Crystal record: Mo3In (Cmmm)

Mo3In was built from Nb3In (Cmmm) by replacing Nb by Mo.

The geometry is from r2SCAN (our DFT code, 500 eV cutoff) under symmetry constraints. Values from PBEsol (our DFT code) follow a separate relaxation.

Computing times, on virtual CPUs of a shared AMD EPYC server
Method | k-points | One run
r2SCAN (our DFT code) | 15×15×5 | 61 s on 1 CPU
PBEsol (our DFT code) | 15×15×5 | 42 s on 1 CPU
LAK (VASP) | 15×15×5 | not given
MS-PBEl (VASP) | 15×15×5 | not given
HSE06 (our DFT code) | 12×12×4 | 43 s on 4 CPUs
HSEsol+SOC (our DFT code) | 12×12×4 | 2.4 min on 12 CPUs
One run is the wall time to compute the 4-atom cell from scratch, at fixed geometry with those k-points, plus any analysis of its bands, orbitals and charges, which differs between methods.

A machine-learned potential finds that this structure, once disturbed, distorts and gains at least 11 meV per atom. The plasma energy is the unscreened one, from the bands' slopes on the Fermi surface, which was sampled on a fine grid of its own, and not on the k-mesh. It is not the plasmon's energy, which is shifted by transitions between bands. Among metals that have been measured, Drude fits to optical data mostly come within 10% of such values for simple and noble metals. They are up to about 40% lower for transition metals and their compounds, and lower still for strongly correlated ones. The mean over directions is a root mean square. The product ρλ of resistivity and mean free path follows from the Fermi surface alone, which was sampled on a fine grid of its own, and not on the k-mesh. It assumes one mean free path λ for all electrons, and gives neither ρ nor λ by itself. The smaller it is, the less resistivity a thin film's or wire's surfaces add. As a guide to real films it is rough: among metals that have been measured, fits to resistivity against thickness match it for some, and are larger for most, at times tenfold. The mean over directions is a harmonic one.

data_Mo3In
_symmetry_space_group_name_H-M 'Cmmm'
_symmetry_Int_Tables_number 65
_cell_length_a 3.226
_cell_length_b 4.623
_cell_length_c 9.058
_cell_angle_alpha 90
_cell_angle_beta 90
_cell_angle_gamma 90
loop_
_atom_site_label
_atom_site_fract_x
_atom_site_fract_y
_atom_site_fract_z
Mo1 0 0 0
Mo2 0 0.5 0.2349
In1 0 0 0.5

At 0 K, PBEsol finds it unstable against strain. In r2SCAN it is unstable against its elements.

Formation energy (eV/atom): r2SCAN gives 0.216, PBEsol gives 0.222
Volume per atom (Å³): r2SCAN gives 16.89, PBEsol gives 16.56
Drude plasma energy (mean over directions), in eV: r2SCAN gives 5.52, PBEsol gives 5.64
Resistivity times mean free path, ρλ (mean over directions), in 10⁻¹⁶ Ω m²: r2SCAN gives 9.60, PBEsol gives 9.02

It has no band gap in r2SCAN, and the states at the Fermi level are mainly Mo d. It has none in HSE06 or HSEsol+SOC either.